Relaxed structures: WAu5

In WAu5, a fraction x of the W atoms was replaced by Mo. Every composition used one cell of 12 atoms with 2 of these sites, and the atoms and the lattice relaxed.

WAu5 (P2/m), relaxed in r2SCAN (our DFT code) (doubtful: the cells may be in different spin or electronic states, so their differences needn't come from the stated change):
{"group": "P2/m", "cell": {"a": 4.323, "b": 3.989, "c": 6.366, "beta": 109.82}, "sites": [["Au", "1e", 0.5, 0.5, 0], ["Au", "2m", 0.3371, 0, 0.6742], ["Au", "2n", 0.1621, 0.5, 0.3243], ["W", "1a", 0, 0, 0]]}

WAu5 (P2/m), relaxed in PBEsol (our DFT code):
{"group": "P2/m", "cell": {"a": 4.272, "b": 3.968, "c": 6.314, "beta": 109.75}, "sites": [["Au", "1e", 0.5, 0.5, 0], ["Au", "2m", 0.337, 0, 0.674], ["Au", "2n", 0.163, 0.5, 0.3259], ["W", "1a", 0, 0, 0]]}

WAu5 (P2/m), relaxed in r2SCAN+D3(BJ) (our DFT code) (doubtful: the cells may be in different spin or electronic states, so their differences needn't come from the stated change):
{"group": "P2/m", "cell": {"a": 4.294, "b": 3.968, "c": 6.335, "beta": 109.79}, "sites": [["Au", "1e", 0.5, 0.5, 0], ["Au", "2m", 0.3368, 0, 0.6736], ["Au", "2n", 0.1625, 0.5, 0.3252], ["W", "1a", 0, 0, 0]]}

WAu5 (P2/m), relaxed in HSE06 (our DFT code) (doubtful: the cells may be in different spin or electronic states, so their differences needn't come from the stated change):
{"group": "P2/m", "cell": {"a": 4.331, "b": 3.934, "c": 6.414, "beta": 109.71}, "sites": [["Au", "1e", 0.5, 0.5, 0], ["Au", "2m", 0.3368, 0, 0.6737], ["Au", "2n", 0.1619, 0.5, 0.3237], ["W", "1a", 0, 0, 0]]}

WAu5 (P2/m), relaxed in HISS (our DFT code) (doubtful: the cells may be in different spin or electronic states, so their differences needn't come from the stated change):
{"group": "P2/m", "cell": {"a": 4.331, "b": 3.9, "c": 6.428, "beta": 109.67}, "sites": [["Au", "1e", 0.5, 0.5, 0], ["Au", "2m", 0.3363, 0, 0.6725], ["Au", "2n", 0.1614, 0.5, 0.3228], ["W", "1a", 0, 0, 0]]}

WAu5 (P2/m), relaxed in optB88-vdW (SIESTA):
{"group": "P2/m", "cell": {"a": 4.363, "b": 4.129, "c": 6.326, "beta": 110.17}, "sites": [["Au", "1e", 0.5, 0.5, 0], ["Au", "2m", 0.3366, 0, 0.6735], ["Au", "2n", 0.1625, 0.5, 0.3247], ["W", "1a", 0, 0, 0]]}

MoWAu10 (C2/m), spin-polarized, relaxed in PBEsol (our DFT code):
{"group": "C2/m", "cell": {"a": 8.529, "b": 7.969, "c": 6.31, "beta": 109.72}, "sites": [["Au", "4e", 0.25, 0.25, 0], ["Au", "4i", 0.1675, 0.5, 0.6741], ["Au", "4i", 0.169, 0, 0.6716], ["Au", "8j", 0.0815, 0.2514, 0.3263], ["Mo", "2a", 0, 0, 0], ["W", "2b", 0, 0.5, 0]]}

MoWAu10 (C2/m), spin-polarized, relaxed in r2SCAN+D3(BJ) (our DFT code):
{"group": "C2/m", "cell": {"a": 8.598, "b": 8.095, "c": 6.297, "beta": 109.87}, "sites": [["Au", "4e", 0.25, 0.25, 0], ["Au", "4i", 0.1652, 0.5, 0.6743], ["Au", "4i", 0.1705, 0, 0.668], ["Au", "8j", 0.0817, 0.2515, 0.3264], ["Mo", "2a", 0, 0, 0], ["W", "2b", 0, 0.5, 0]]}

MoWAu10 (C2/m), spin-polarized, relaxed in HSE06 (our DFT code):
{"group": "C2/m", "cell": {"a": 8.581, "b": 8.189, "c": 6.37, "beta": 109.54}, "sites": [["Au", "4e", 0.25, 0.25, 0], ["Au", "4i", 0.165, 0.5, 0.6745], ["Au", "4i", 0.1701, 0, 0.6659], ["Au", "8j", 0.0821, 0.2527, 0.3277], ["Mo", "2a", 0, 0, 0], ["W", "2b", 0, 0.5, 0]]}

MoWAu10 (C2/m), spin-polarized, relaxed in HISS (our DFT code):
{"group": "C2/m", "cell": {"a": 8.54, "b": 8.203, "c": 6.396, "beta": 109.32}, "sites": [["Au", "4e", 0.25, 0.25, 0], ["Au", "4i", 0.1649, 0.5, 0.6736], ["Au", "4i", 0.1692, 0, 0.6635], ["Au", "8j", 0.0827, 0.253, 0.3291], ["Mo", "2a", 0, 0, 0], ["W", "2b", 0, 0.5, 0]]}

MoAu5 (P2/m), spin-polarized, relaxed in r2SCAN (our DFT code):
{"group": "P2/m", "cell": {"a": 4.284, "b": 4.076, "c": 6.414, "beta": 109.45}, "sites": [["Au", "1e", 0.5, 0.5, 0], ["Au", "2m", 0.335, 0, 0.6698], ["Au", "2n", 0.1637, 0.5, 0.3273], ["Mo", "1a", 0, 0, 0]]}

MoAu5 (P2/m), spin-polarized, relaxed in PBEsol (our DFT code):
{"group": "P2/m", "cell": {"a": 4.247, "b": 3.997, "c": 6.318, "beta": 109.58}, "sites": [["Au", "1e", 0.5, 0.5, 0], ["Au", "2m", 0.3357, 0, 0.6712], ["Au", "2n", 0.1631, 0.5, 0.3263], ["Mo", "1a", 0, 0, 0]]}

MoAu5 (P2/m), spin-polarized, relaxed in r2SCAN+D3(BJ) (our DFT code):
{"group": "P2/m", "cell": {"a": 4.252, "b": 4.052, "c": 6.375, "beta": 109.44}, "sites": [["Au", "1e", 0.5, 0.5, 0], ["Au", "2m", 0.3349, 0, 0.6697], ["Au", "2n", 0.1638, 0.5, 0.3275], ["Mo", "1a", 0, 0, 0]]}

MoAu5 (P2/m), spin-polarized, relaxed in HSE06 (our DFT code):
{"group": "P2/m", "cell": {"a": 4.245, "b": 4.107, "c": 6.449, "beta": 109.17}, "sites": [["Au", "1e", 0.5, 0.5, 0], ["Au", "2m", 0.3347, 0, 0.6692], ["Au", "2n", 0.165, 0.5, 0.33], ["Mo", "1a", 0, 0, 0]]}
